Trigonal Cd3Mg4S4Se3 from first principles

Cd3Mg4S4Se3 was modelled from Cd3Zn4S4Se3 (R3m; itself made from ZnS by substitution) by replacing Zn by Mg.

How was it computed?
VASP relaxed the cell in PBEsol, with PBE PAW potentials (Mg, S, Se, Cd), a 450 eV cutoff, Gaussian smearing of 0.02 eV. A copy was also relaxed with the machine-learned potential SevenNet-l3i5+D3(BJ).

Computing times, on virtual CPUs of a shared server
Method | k-points | One run
PBEsol (VASP) | 8×8×8 | 3.5 min on 4 CPUs
SevenNet-l3i5+D3(BJ) | n/a | under 1 s on 1 CPU
One run is the wall time to compute the 14-atom cell from scratch, at fixed geometry with those k-points, plus any analysis of its bands, orbitals and charges, which differs between methods.

The formation energy's elemental references include the S8 molecule.

Where are the atoms?
The crystal is trigonal (R3m). Its primitive cell in fractional coordinates:
a, b, c = 4.136, 4.136, 23.712 Å; α, β, γ = 95°, 95°, 60°
S 0.9658 0.9658 0.8975
S 0.5363 0.5363 0.609
S 0.1066 0.1066 0.3197
S 0.6771 0.6771 0.0313
Mg 0.0003 0.0003 0.001
Mg 0.5709 0.5709 0.7127
Mg 0.8596 0.8596 0.5787
Mg 0.7117 0.7117 0.135
Se 0.2501 0.2501 0.7502
Se 0.8233 0.8233 0.4699
Se 0.3908 0.3908 0.1725
Cd 0.2873 0.2873 0.8618
Cd 0.1421 0.1421 0.4264
Cd 0.4281 0.4281 0.2843

What does the calculation predict?
Band gap (eV): PBEsol gives 1.20
Formation energy (eV/atom): PBEsol gives −1.002, SevenNet-l3i5+D3(BJ) gives −1.042
Volume per atom (Å³): PBEsol gives 24.96, SevenNet-l3i5+D3(BJ) gives 25.02
Bulk modulus (GPa): SevenNet-l3i5+D3(BJ) gives 53
Harmonic-mean electron mass (m_e): PBEsol gives 0.167
Harmonic-mean hole mass (m_e): PBEsol gives 0.44

In PBEsol the gap is direct; the valence edge is mainly Se p.

What is known of its stability?
At 0 K, SevenNet-l3i5+D3(BJ) finds no imaginary vibration in a supercell of 56 atoms.